Computed properties of Y4ScAg5 (P4/mmm)

The starting structure is a calculated one from the Alexandria database (agm003639989).

Method
The geometry is from r2SCAN (our DFT code, 500 eV cutoff) under symmetry constraints. Single-point runs followed with the hybrid HSE06 (our DFT code). Values from PBEsol (our DFT code) and the machine-learned potential PET-OMAD-S follow a separate relaxation.

Computing times, on virtual CPUs of a shared AMD EPYC server
Method | k-points | One run
r2SCAN (our DFT code) | 8×8×2 | 67 s on 1 CPU
r2SCAN (VASP) | 8×8×2 | not given
PBEsol (our DFT code) | 8×8×2 | 35 s on 1 CPU
r2SCAN+rVV10 (our DFT code) | 8×8×2 | 50 s on 2 CPUs
HSE06 (our DFT code) | 8×8×2 | 53 s on 6 CPUs
HSEsol (our DFT code) | 8×8×2 | 93 s on 6 CPUs
PET-OMAD-S | n/a | under 1 s on 1 CPU
One run is the wall time to compute the 10-atom cell from scratch, at fixed geometry with those k-points, plus any analysis of its bands, orbitals and charges, which differs between methods.

HSE06 tends to make a metal's bands too wide and its moments too large, so a GGA is often nearer to measurement. The density of states is a broadened average over interpolated bands, and can be 20% or more from the value at the Fermi level itself.

Structure
The crystal is tetragonal (P4/mmm). Its primitive cell in fractional coordinates:
a, b, c = 3.551, 3.551, 18.227 Å; α, β, γ = 90°, 90°, 90°
Sc 0 0 0
Y 0 0 0.1935
Y 0 0 0.8065
Y 0 0 0.3978
Y 0 0 0.6022
Ag 0.5 0.5 0.5
Ag 0.5 0.5 0.087
Ag 0.5 0.5 0.913
Ag 0.5 0.5 0.2958
Ag 0.5 0.5 0.7042

Properties
Property | Method and value
Formation energy (eV/atom) | r2SCAN gives −0.330, PBEsol gives −0.338, PET-OMAD-S gives −0.326
Volume per atom (Å³) | r2SCAN gives 22.99, PBEsol gives 22.21, PET-OMAD-S gives 22.21
Bulk modulus (GPa) | PBEsol gives 78, PET-OMAD-S gives 71
Density of states at E_F (states/eV per atom) | r2SCAN gives 0.60, HSE06 gives 0.52, PBEsol gives 0.68
Highest phonon at Γ (cm⁻¹) | PBEsol gives 192, PET-OMAD-S gives 187

It has no band gap in r2SCAN. It has none in HSE06 or HSEsol either.

Stability
At 0 K, PBEsol finds no imaginary vibration at the zone centre.